Relaxed structures: CuAuLi8

Biaxial strain was applied to CuAuLi8 in the (001) plane. Positive strain is tensile. The atoms and the rest of the lattice relaxed, so that the only stress is the imposed one.

CuAuLi8 (I41/a), relaxed in PBEsol (GPAW):
{"group": "I4_1/a", "origin": 2, "cell": {"a": 8.795, "c": 8.192}, "sites": [["Au", "4b", 0, 0.25, 0.625], ["Cu", "4a", 0, 0.25, 0.125], ["Li", "16f", 0.0897, 0.0519, 0.8748], ["Li", "16f", 0.09, 0.0513, 0.3753]]}

CuAuLi8 (I41/a), relaxed in LDA+SOC (our DFT code):
{"group": "I4_1/a", "origin": 2, "cell": {"a": 8.54, "c": 7.969}, "sites": [["Au", "4b", 0, 0.25, 0.625], ["Cu", "4a", 0, 0.25, 0.125], ["Li", "16f", 0.0891, 0.0532, 0.8748], ["Li", "16f", 0.0897, 0.0512, 0.3754]]}

CuAuLi8 (I41/a), relaxed in optPBE-vdW (VASP):
{"group": "I4_1/a", "origin": 2, "cell": {"a": 8.823, "c": 8.262}, "sites": [["Au", "4b", 0, 0.25, 0.625], ["Cu", "4a", 0, 0.25, 0.125], ["Li", "16f", 0.0897, 0.0504, 0.8746], ["Li", "16f", 0.0902, 0.0507, 0.3754]]}

CuAuLi8 (I41/a), relaxed in HSE06 (our DFT code):
{"group": "I4_1/a", "origin": 2, "cell": {"a": 8.879, "c": 8.271}, "sites": [["Au", "4b", 0, 0.25, 0.625], ["Cu", "4a", 0, 0.25, 0.125], ["Li", "16f", 0.0892, 0.0528, 0.8738], ["Li", "16f", 0.0905, 0.0499, 0.3764]]}

CuAuLi8 (I41/a), relaxed in HSE12s (our DFT code):
{"group": "I4_1/a", "origin": 2, "cell": {"a": 8.924, "c": 8.32}, "sites": [["Au", "4b", 0, 0.25, 0.625], ["Cu", "4a", 0, 0.25, 0.125], ["Li", "16f", 0.0889, 0.0531, 0.8732], ["Li", "16f", 0.0909, 0.0491, 0.377]]}

CuAuLi8 (I41/a), -1% biaxial strain in the (001) plane, relaxed in r2SCAN (our DFT code):
{"group": "I4_1/a", "origin": 2, "cell": {"a": 8.713, "c": 8.347}, "sites": [["Au", "4b", 0, 0.25, 0.625], ["Cu", "4a", 0, 0.25, 0.125], ["Li", "16f", 0.0886, 0.0508, 0.874], ["Li", "16f", 0.0893, 0.0508, 0.3761]]}

CuAuLi8 (I41/a), -1% biaxial strain in the (001) plane, relaxed in PBEsol (GPAW):
{"group": "I4_1/a", "origin": 2, "cell": {"a": 8.706, "c": 8.291}, "sites": [["Au", "4b", 0, 0.25, 0.625], ["Cu", "4a", 0, 0.25, 0.125], ["Li", "16f", 0.0897, 0.0509, 0.8745], ["Li", "16f", 0.0899, 0.0512, 0.3755]]}

CuAuLi8 (I41/a), -1% biaxial strain in the (001) plane, relaxed in LDA+SOC (our DFT code):
{"group": "I4_1/a", "origin": 2, "cell": {"a": 8.456, "c": 8.055}, "sites": [["Au", "4b", 0, 0.25, 0.625], ["Cu", "4a", 0, 0.25, 0.125], ["Li", "16f", 0.0893, 0.0522, 0.8745], ["Li", "16f", 0.0897, 0.0512, 0.3757]]}

CuAuLi8 (I41/a), -1% biaxial strain in the (001) plane, relaxed in optPBE-vdW (VASP):
{"group": "I4_1/a", "origin": 2, "cell": {"a": 8.734, "c": 8.362}, "sites": [["Au", "4b", 0, 0.25, 0.625], ["Cu", "4a", 0, 0.25, 0.125], ["Li", "16f", 0.0897, 0.0493, 0.8744], ["Li", "16f", 0.09, 0.0505, 0.3756]]}

CuAuLi8 (I41/a), -1% biaxial strain in the (001) plane, relaxed in r2SCAN+SOC (our DFT code):
{"group": "I4_1/a", "origin": 2, "cell": {"a": 8.688, "c": 8.335}, "sites": [["Au", "4b", 0, 0.25, 0.625], ["Cu", "4a", 0, 0.25, 0.125], ["Li", "16f", 0.088, 0.0518, 0.8734], ["Li", "16f", 0.0895, 0.0501, 0.3767]]}

CuAuLi8 (I41/a), -1% biaxial strain in the (001) plane, relaxed in HSE06 (our DFT code):
{"group": "I4_1/a", "origin": 2, "cell": {"a": 8.788, "c": 8.378}, "sites": [["Au", "4b", 0, 0.25, 0.625], ["Cu", "4a", 0, 0.25, 0.125], ["Li", "16f", 0.0891, 0.0522, 0.8739], ["Li", "16f", 0.0904, 0.0492, 0.3763]]}

CuAuLi8 (I41/a), -1% biaxial strain in the (001) plane, relaxed in HSE12s (our DFT code):
{"group": "I4_1/a", "origin": 2, "cell": {"a": 8.832, "c": 8.428}, "sites": [["Au", "4b", 0, 0.25, 0.625], ["Cu", "4a", 0, 0.25, 0.125], ["Li", "16f", 0.0888, 0.0524, 0.8733], ["Li", "16f", 0.0908, 0.0484, 0.3769]]}

CuAuLi8 (I41/a), -0.5% biaxial strain in the (001) plane, relaxed in r2SCAN (our DFT code):
{"group": "I4_1/a", "origin": 2, "cell": {"a": 8.757, "c": 8.297}, "sites": [["Au", "4b", 0, 0.25, 0.625], ["Cu", "4a", 0, 0.25, 0.125], ["Li", "16f", 0.0886, 0.0513, 0.8741], ["Li", "16f", 0.0894, 0.0509, 0.376]]}

CuAuLi8 (I41/a), -0.5% biaxial strain in the (001) plane, relaxed in PBEsol (GPAW):
{"group": "I4_1/a", "origin": 2, "cell": {"a": 8.75, "c": 8.242}, "sites": [["Au", "4b", 0, 0.25, 0.625], ["Cu", "4a", 0, 0.25, 0.125], ["Li", "16f", 0.0897, 0.0514, 0.8746], ["Li", "16f", 0.0899, 0.0512, 0.3754]]}

CuAuLi8 (I41/a), -0.5% biaxial strain in the (001) plane, relaxed in LDA+SOC (our DFT code):
{"group": "I4_1/a", "origin": 2, "cell": {"a": 8.498, "c": 8.011}, "sites": [["Au", "4b", 0, 0.25, 0.625], ["Cu", "4a", 0, 0.25, 0.125], ["Li", "16f", 0.0892, 0.0527, 0.8746], ["Li", "16f", 0.0897, 0.0512, 0.3756]]}

CuAuLi8 (I41/a), -0.5% biaxial strain in the (001) plane, relaxed in optPBE-vdW (VASP):
{"group": "I4_1/a", "origin": 2, "cell": {"a": 8.778, "c": 8.313}, "sites": [["Au", "4b", 0, 0.25, 0.625], ["Cu", "4a", 0, 0.25, 0.125], ["Li", "16f", 0.0897, 0.0499, 0.8745], ["Li", "16f", 0.0901, 0.0506, 0.3755]]}

CuAuLi8 (I41/a), -0.5% biaxial strain in the (001) plane, relaxed in r2SCAN+SOC (our DFT code):
{"group": "I4_1/a", "origin": 2, "cell": {"a": 8.732, "c": 8.29}, "sites": [["Au", "4b", 0, 0.25, 0.625], ["Cu", "4a", 0, 0.25, 0.125], ["Li", "16f", 0.0879, 0.0523, 0.8735], ["Li", "16f", 0.0896, 0.0502, 0.3767]]}

CuAuLi8 (I41/a), -0.5% biaxial strain in the (001) plane, relaxed in HSE06 (our DFT code):
{"group": "I4_1/a", "origin": 2, "cell": {"a": 8.832, "c": 8.327}, "sites": [["Au", "4b", 0, 0.25, 0.625], ["Cu", "4a", 0, 0.25, 0.125], ["Li", "16f", 0.0891, 0.0525, 0.8739], ["Li", "16f", 0.0905, 0.0495, 0.3763]]}

CuAuLi8 (I41/a), -0.5% biaxial strain in the (001) plane, relaxed in HSE12s (our DFT code):
{"group": "I4_1/a", "origin": 2, "cell": {"a": 8.877, "c": 8.378}, "sites": [["Au", "4b", 0, 0.25, 0.625], ["Cu", "4a", 0, 0.25, 0.125], ["Li", "16f", 0.0888, 0.0528, 0.8733], ["Li", "16f", 0.0908, 0.0487, 0.3769]]}

CuAuLi8 (I41/a), +0.5% biaxial strain in the (001) plane, relaxed in r2SCAN (our DFT code):
{"group": "I4_1/a", "origin": 2, "cell": {"a": 8.845, "c": 8.199}, "sites": [["Au", "4b", 0, 0.25, 0.625], ["Cu", "4a", 0, 0.25, 0.125], ["Li", "16f", 0.0886, 0.0524, 0.8743], ["Li", "16f", 0.0896, 0.0513, 0.3759]]}

CuAuLi8 (I41/a), +0.5% biaxial strain in the (001) plane, relaxed in PBEsol (GPAW):
{"group": "I4_1/a", "origin": 2, "cell": {"a": 8.838, "c": 8.146}, "sites": [["Au", "4b", 0, 0.25, 0.625], ["Cu", "4a", 0, 0.25, 0.125], ["Li", "16f", 0.0896, 0.0524, 0.8749], ["Li", "16f", 0.09, 0.0514, 0.3752]]}

CuAuLi8 (I41/a), +0.5% biaxial strain in the (001) plane, relaxed in LDA+SOC (our DFT code):
{"group": "I4_1/a", "origin": 2, "cell": {"a": 8.584, "c": 7.926}, "sites": [["Au", "4b", 0, 0.25, 0.625], ["Cu", "4a", 0, 0.25, 0.125], ["Li", "16f", 0.0891, 0.0537, 0.875], ["Li", "16f", 0.0897, 0.0513, 0.3753]]}

CuAuLi8 (I41/a), +0.5% biaxial strain in the (001) plane, relaxed in optPBE-vdW (VASP):
{"group": "I4_1/a", "origin": 2, "cell": {"a": 8.866, "c": 8.219}, "sites": [["Au", "4b", 0, 0.25, 0.625], ["Cu", "4a", 0, 0.25, 0.125], ["Li", "16f", 0.0897, 0.051, 0.8747], ["Li", "16f", 0.0902, 0.0509, 0.3754]]}

CuAuLi8 (I41/a), +0.5% biaxial strain in the (001) plane, relaxed in r2SCAN+SOC (our DFT code):
{"group": "I4_1/a", "origin": 2, "cell": {"a": 8.82, "c": 8.195}, "sites": [["Au", "4b", 0, 0.25, 0.625], ["Cu", "4a", 0, 0.25, 0.125], ["Li", "16f", 0.0879, 0.0534, 0.8737], ["Li", "16f", 0.0897, 0.0505, 0.3766]]}

CuAuLi8 (I41/a), +0.5% biaxial strain in the (001) plane, relaxed in HSE06 (our DFT code):
{"group": "I4_1/a", "origin": 2, "cell": {"a": 8.921, "c": 8.227}, "sites": [["Au", "4b", 0, 0.25, 0.625], ["Cu", "4a", 0, 0.25, 0.125], ["Li", "16f", 0.0892, 0.0531, 0.8738], ["Li", "16f", 0.0906, 0.0501, 0.3764]]}

CuAuLi8 (I41/a), +0.5% biaxial strain in the (001) plane, relaxed in HSE12s (our DFT code):
{"group": "I4_1/a", "origin": 2, "cell": {"a": 8.966, "c": 8.274}, "sites": [["Au", "4b", 0, 0.25, 0.625], ["Cu", "4a", 0, 0.25, 0.125], ["Li", "16f", 0.0889, 0.0534, 0.8732], ["Li", "16f", 0.0909, 0.0495, 0.377]]}

CuAuLi8 (I41/a), +1% biaxial strain in the (001) plane, relaxed in r2SCAN (our DFT code):
{"group": "I4_1/a", "origin": 2, "cell": {"a": 8.889, "c": 8.151}, "sites": [["Au", "4b", 0, 0.25, 0.625], ["Cu", "4a", 0, 0.25, 0.125], ["Li", "16f", 0.0886, 0.053, 0.8744], ["Li", "16f", 0.0896, 0.0514, 0.3758]]}

CuAuLi8 (I41/a), +1% biaxial strain in the (001) plane, relaxed in PBEsol (GPAW):
{"group": "I4_1/a", "origin": 2, "cell": {"a": 8.882, "c": 8.1}, "sites": [["Au", "4b", 0, 0.25, 0.625], ["Cu", "4a", 0, 0.25, 0.125], ["Li", "16f", 0.0896, 0.053, 0.8751], ["Li", "16f", 0.09, 0.0515, 0.3751]]}

CuAuLi8 (I41/a), +1% biaxial strain in the (001) plane, relaxed in LDA+SOC (our DFT code):
{"group": "I4_1/a", "origin": 2, "cell": {"a": 8.626, "c": 7.884}, "sites": [["Au", "4b", 0, 0.25, 0.625], ["Cu", "4a", 0, 0.25, 0.125], ["Li", "16f", 0.089, 0.0543, 0.8752], ["Li", "16f", 0.0897, 0.0513, 0.3751]]}

CuAuLi8 (I41/a), +1% biaxial strain in the (001) plane, relaxed in optPBE-vdW (VASP):
{"group": "I4_1/a", "origin": 2, "cell": {"a": 8.91, "c": 8.174}, "sites": [["Au", "4b", 0, 0.25, 0.625], ["Cu", "4a", 0, 0.25, 0.125], ["Li", "16f", 0.0897, 0.0516, 0.8749], ["Li", "16f", 0.0903, 0.051, 0.3752]]}

CuAuLi8 (I41/a), +1% biaxial strain in the (001) plane, relaxed in r2SCAN+SOC (our DFT code):
{"group": "I4_1/a", "origin": 2, "cell": {"a": 8.864, "c": 8.147}, "sites": [["Au", "4b", 0, 0.25, 0.625], ["Cu", "4a", 0, 0.25, 0.125], ["Li", "16f", 0.0879, 0.0539, 0.8738], ["Li", "16f", 0.0897, 0.0507, 0.3765]]}

CuAuLi8 (I41/a), +1% biaxial strain in the (001) plane, relaxed in HSE06 (our DFT code):
{"group": "I4_1/a", "origin": 2, "cell": {"a": 8.965, "c": 8.179}, "sites": [["Au", "4b", 0, 0.25, 0.625], ["Cu", "4a", 0, 0.25, 0.125], ["Li", "16f", 0.0892, 0.0537, 0.8739], ["Li", "16f", 0.0906, 0.0504, 0.3763]]}

CuAuLi8 (I41/a), +1% biaxial strain in the (001) plane, relaxed in HSE12s (our DFT code):
{"group": "I4_1/a", "origin": 2, "cell": {"a": 9.011, "c": 8.223}, "sites": [["Au", "4b", 0, 0.25, 0.625], ["Cu", "4a", 0, 0.25, 0.125], ["Li", "16f", 0.089, 0.0539, 0.8732], ["Li", "16f", 0.091, 0.0498, 0.377]]}

CuAuLi8 (I41/a), +1% biaxial strain in the (001) plane, other dimensions held, relaxed in r2SCAN (our DFT code):
{"group": "I4_1/a", "origin": 2, "cell": {"a": 8.889, "c": 8.246}, "sites": [["Au", "4b", 0, 0.25, 0.625], ["Cu", "4a", 0, 0.25, 0.125], ["Li", "16f", 0.0882, 0.0524, 0.874], ["Li", "16f", 0.0894, 0.0511, 0.3761]]}

CuAuLi8 (I41/a), +1% biaxial strain in the (001) plane, other dimensions held, relaxed in PBEsol (GPAW):
{"group": "I4_1/a", "origin": 2, "cell": {"a": 8.882, "c": 8.194}, "sites": [["Au", "4b", 0, 0.25, 0.625], ["Cu", "4a", 0, 0.25, 0.125], ["Li", "16f", 0.0892, 0.0524, 0.8747], ["Li", "16f", 0.0898, 0.0513, 0.3755]]}

CuAuLi8 (I41/a), +1% biaxial strain in the (001) plane, other dimensions held, relaxed in LDA+SOC (our DFT code):
{"group": "I4_1/a", "origin": 2, "cell": {"a": 8.626, "c": 7.969}, "sites": [["Au", "4b", 0, 0.25, 0.625], ["Cu", "4a", 0, 0.25, 0.125], ["Li", "16f", 0.0886, 0.0538, 0.8747], ["Li", "16f", 0.0894, 0.0511, 0.3755]]}

CuAuLi8 (I41/a), +1% biaxial strain in the (001) plane, other dimensions held, relaxed in optPBE-vdW (VASP):
{"group": "I4_1/a", "origin": 2, "cell": {"a": 8.91, "c": 8.263}, "sites": [["Au", "4b", 0, 0.25, 0.625], ["Cu", "4a", 0, 0.25, 0.125], ["Li", "16f", 0.0893, 0.051, 0.8746], ["Li", "16f", 0.09, 0.0507, 0.3755]]}

CuAuLi8 (I41/a), +1% biaxial strain in the (001) plane, other dimensions held, relaxed in r2SCAN+SOC (our DFT code):
{"group": "I4_1/a", "origin": 2, "cell": {"a": 8.864, "c": 8.241}, "sites": [["Au", "4b", 0, 0.25, 0.625], ["Cu", "4a", 0, 0.25, 0.125], ["Li", "16f", 0.0875, 0.0534, 0.8735], ["Li", "16f", 0.0895, 0.0503, 0.3768]]}

CuAuLi8 (I41/a), +1% biaxial strain in the (001) plane, other dimensions held, relaxed in HSE06 (our DFT code):
{"group": "I4_1/a", "origin": 2, "cell": {"a": 8.965, "c": 8.277}, "sites": [["Au", "4b", 0, 0.25, 0.625], ["Cu", "4a", 0, 0.25, 0.125], ["Li", "16f", 0.0888, 0.0532, 0.8736], ["Li", "16f", 0.0904, 0.0499, 0.3766]]}

CuAuLi8 (I41/a), +1% biaxial strain in the (001) plane, other dimensions held, relaxed in HSE12s (our DFT code):
{"group": "I4_1/a", "origin": 2, "cell": {"a": 9.011, "c": 8.326}, "sites": [["Au", "4b", 0, 0.25, 0.625], ["Cu", "4a", 0, 0.25, 0.125], ["Li", "16f", 0.0885, 0.0535, 0.873], ["Li", "16f", 0.0908, 0.0492, 0.3772]]}
